Monoclinic Hf5TaN6 from first principles

Hf5TaN6 was derived from Hf5ZrN6 (P2/m; itself made from HfN by substitution) by replacing Zr by Ta.

The geometry is from PBEsol (VASP, 520 eV cutoff) under symmetry constraints. Values from the machine-learned potential PET-OMat-S follow a separate relaxation.

Computing times, on virtual CPUs of a shared server
Method | k-points | One run
PBEsol (VASP) | 6×9×4 | 2.6 min on 2 CPUs
r2SCAN (VASP) | 6×9×4 | 2.6 min on 6 CPUs
PET-OMat-S | n/a | under 1 s on 1 CPU
One run is the wall time to compute the 12-atom cell from scratch, at fixed geometry with those k-points, plus any analysis of its bands, orbitals and charges, which differs between methods.

The density of states is a broadened average over interpolated bands, and can be 20% or more from the value at the Fermi level itself.

data_Hf5TaN6
_symmetry_space_group_name_H-M 'P2/m'
_symmetry_Int_Tables_number 10
_cell_length_a 5.479
_cell_length_b 3.158
_cell_length_c 7.742
_cell_angle_alpha 90
_cell_angle_beta 90.01
_cell_angle_gamma 90
loop_
_atom_site_label
_atom_site_fract_x
_atom_site_fract_y
_atom_site_fract_z
N1 0.5 0 0.5
N2 0 0.5 0.5
N3 0.1648 0 0.8339
N4 0.3316 0.5 0.1647
Ta1 0.5 0 0
Hf1 0.1688 0 0.3328
Hf2 0.6637 0.5 0.3289
Hf3 0 0.5 0

Property | Method and value
Formation energy (eV/atom) | PBEsol gives −1.837, PET-OMat-S gives −1.664
Volume per atom (Å³) | PBEsol gives 11.16, PET-OMat-S gives 11.49
Bulk modulus (GPa) | PET-OMat-S gives 268
Density of states within 0.4 eV of E_F (states/eV per atom) | PBEsol gives 0.30

It has no band gap in PBEsol.

At 0 K, PET-OMat-S finds it unstable, with imaginary vibration in a supercell of 24 atoms (down to 28i cm⁻¹).